Relaxed structures: CoSO

Sheets with different numbers of (0001) layers were taken from layered CoSO, stacked as in the bulk. Each sheet stands free in vacuum, and its atoms and in-plane lattice relaxed.

A sheet of CoSO (P3m1), 1 layer, spin-polarized, relaxed in PBE+D3(BJ) (VASP):
3
Lattice="3.0106 0 0 -1.5053 2.6072 0 0 0 15.2035" pbc="T T F"
O 0 0 6.515
Co 0 1.738 7.356
S 1.505 0.869 8.716

A sheet of CoSO (P3m1), 2 layers, spin-polarized, relaxed in PBE+D3(BJ) (VASP):
6
Lattice="3.0067 0 0 -1.5034 2.6039 0 0 0 19.6981" pbc="T T F"
O 0 0 6.476
Co 0 1.736 7.317
S 1.503 0.868 8.677
O 0 0 11.03
Co 0 1.736 11.907
S 1.503 0.868 13.253

A sheet of CoSO (P3m1), 3 layers, spin-polarized, relaxed in PBE+D3(BJ) (VASP):
9
Lattice="3.0098 0 0 -1.5049 2.6066 0 0 0 24.1926" pbc="T T F"
O 0 0 6.468
Co 0 1.738 7.307
S 1.505 0.869 8.664
O 0 0 10.986
Co 0 1.738 11.869
S 1.505 0.869 13.198
O 0 0 15.543
Co 0 1.738 16.419
S 1.505 0.869 17.761
